Relaxed structures: Pt2CuAl

A uniaxial stress strained Pt2CuAl along [110]. Positive strain is tensile. Indices refer to the conventional cell of the ordered crystal (P4/mmm). On the tetragonal axes of the simpler crystal in which Al and Cu aren't told apart, [110] is of the type <100>. The atoms and the rest of the lattice relaxed, so that the only stress is the imposed one.

Pt2CuAl (P4/mmm), -1.5% uniaxial strain along [110], relaxed in LDA (Quantum ESPRESSO) (doubtful):
{"group": "Cmmm", "cell": {"a": 5.447, "b": 5.529, "c": 3.503}, "sites": [["Al", "2a", 0, 0, 0], ["Cu", "2b", 0, 0.5, 0], ["Pt", "4f", 0.25, 0.25, 0.5]]}

Pt2CuAl (P4/mmm), -1.5% uniaxial strain along [110], relaxed in PBE (VASP):
{"group": "Cmmm", "cell": {"a": 5.57, "b": 5.654, "c": 3.566}, "sites": [["Al", "2a", 0, 0, 0], ["Cu", "2b", 0, 0.5, 0], ["Pt", "4f", 0.25, 0.25, 0.5]]}

Pt2CuAl (P4/mmm), -1.5% uniaxial strain along [110], relaxed in PBEsol (SIESTA):
{"group": "Cmmm", "cell": {"a": 5.503, "b": 5.583, "c": 3.538}, "sites": [["Al", "2a", 0, 0, 0], ["Cu", "2b", 0, 0.5, 0], ["Pt", "4f", 0.25, 0.25, 0.5]]}

Pt2CuAl (P4/mmm), +1.5% uniaxial strain along [110], relaxed in LDA (Quantum ESPRESSO) (doubtful):
{"group": "Cmmm", "cell": {"a": 5.532, "b": 5.613, "c": 3.434}, "sites": [["Al", "2a", 0, 0, 0], ["Cu", "2b", 0, 0.5, 0], ["Pt", "4f", 0.25, 0.25, 0.5]]}

Pt2CuAl (P4/mmm), +1.5% uniaxial strain along [110], relaxed in PBE (VASP):
{"group": "Cmmm", "cell": {"a": 5.652, "b": 5.74, "c": 3.499}, "sites": [["Al", "2a", 0, 0, 0], ["Cu", "2b", 0, 0.5, 0], ["Pt", "4f", 0.25, 0.25, 0.5]]}

Pt2CuAl (P4/mmm), +1.5% uniaxial strain along [110], relaxed in PBEsol (SIESTA):
{"group": "Cmmm", "cell": {"a": 5.588, "b": 5.67, "c": 3.464}, "sites": [["Al", "2a", 0, 0, 0], ["Cu", "2b", 0, 0.5, 0], ["Pt", "4f", 0.25, 0.25, 0.5]]}

Pt2CuAl (P4/mmm), +3% uniaxial strain along [110], relaxed in LDA (Quantum ESPRESSO) (doubtful):
{"group": "Cmmm", "cell": {"a": 5.527, "b": 5.696, "c": 3.402}, "sites": [["Al", "2a", 0, 0, 0], ["Cu", "2b", 0, 0.5, 0], ["Pt", "4f", 0.25, 0.25, 0.5]]}

Pt2CuAl (P4/mmm), +3% uniaxial strain along [110], relaxed in PBE (VASP):
{"group": "Cmmm", "cell": {"a": 5.65, "b": 5.824, "c": 3.465}, "sites": [["Al", "2a", 0, 0, 0], ["Cu", "2b", 0, 0.5, 0], ["Pt", "4f", 0.25, 0.25, 0.5]]}

Pt2CuAl (P4/mmm), +3% uniaxial strain along [110], relaxed in PBEsol (SIESTA):
{"group": "Cmmm", "cell": {"a": 5.588, "b": 5.754, "c": 3.427}, "sites": [["Al", "2a", 0, 0, 0], ["Cu", "2b", 0, 0.5, 0], ["Pt", "4f", 0.25, 0.25, 0.5]]}

Pt2CuAl (P4/mmm), +3% uniaxial strain along [110], other dimensions held, relaxed in LDA (Quantum ESPRESSO) (doubtful):
{"group": "Cmmm", "cell": {"a": 5.53, "b": 5.696, "c": 3.468}, "sites": [["Al", "2a", 0, 0, 0], ["Cu", "2b", 0, 0.5, 0], ["Pt", "4f", 0.25, 0.25, 0.5]]}

Pt2CuAl (P4/mmm), +3% uniaxial strain along [110], other dimensions held, relaxed in PBE (VASP):
{"group": "Cmmm", "cell": {"a": 5.655, "b": 5.824, "c": 3.531}, "sites": [["Al", "2a", 0, 0, 0], ["Cu", "2b", 0, 0.5, 0], ["Pt", "4f", 0.25, 0.25, 0.5]]}

Pt2CuAl (P4/mmm), +3% uniaxial strain along [110], other dimensions held, relaxed in PBEsol (SIESTA):
{"group": "Cmmm", "cell": {"a": 5.587, "b": 5.754, "c": 3.499}, "sites": [["Al", "2a", 0, 0, 0], ["Cu", "2b", 0, 0.5, 0], ["Pt", "4f", 0.25, 0.25, 0.5]]}
